Fe2Co2Pd3 (I4mm)

Fe2Co2Pd3 was built from Fe2Co2Ni3 (I4mm; itself made from Ni by substitution) by replacing Ni by Pd.

The geometry is from PBE (VASP, 450 eV cutoff) under symmetry constraints. Values from the machine-learned potential PET-OMat-S follow a separate relaxation.

Computing times, on virtual CPUs of a shared server
Method | k-points | One run
PBE (VASP) | 14×14×14 | 3.1 min on 12 CPUs
PET-OMat-S | n/a | under 1 s on 1 CPU
One run is the wall time to compute the 7-atom cell from scratch, at fixed geometry with those k-points, plus any analysis of its bands, orbitals and charges, which differs between methods.

The density of states is a broadened average over interpolated bands, and can be 20% or more from the value at the Fermi level itself. Bulk Fe2Co2Pd3 was computed with parallel spins. At its relaxed geometry under PBE, the lower of two antiparallel starts ends within 15 meV per magnetic atom, so the true order is left open.

The crystal is tetragonal (I4mm). Its primitive cell in JSON:
{"lattice_angstrom": [[0.0, -2.7313, 0.0], [-2.7313, 0.0, 0.0], [1.3656, -1.3656, -12.4241]], "species": ["Fe", "Fe", "Co", "Co", "Pd", "Pd", "Pd"], "fractional": [[0.7049, 0.2951, 0.5903], [0.5827, 0.4173, 0.8347], [0.8542, 0.1458, 0.2916], [0.144, 0.856, 0.7119], [0.0094, 0.9906, 0.9812], [0.4248, 0.5752, 0.1504], [0.28, 0.72, 0.44]]}

Formation energy (eV/atom): PBE gives −0.018, PET-OMat-S gives −0.020
Spin moment per atom (μB): PBE gives 1.46
Volume per atom (Å³): PBE gives 13.24, PET-OMat-S gives 13.23
Bulk modulus (GPa): PET-OMat-S gives 160
Density of states at E_F (states/eV per atom): PBE gives 0.86

It has no band gap in PBE, and the states at the Fermi level are mainly Co d, Fe d and Pd d.

At 0 K, PET-OMat-S finds no imaginary vibration at the zone centre.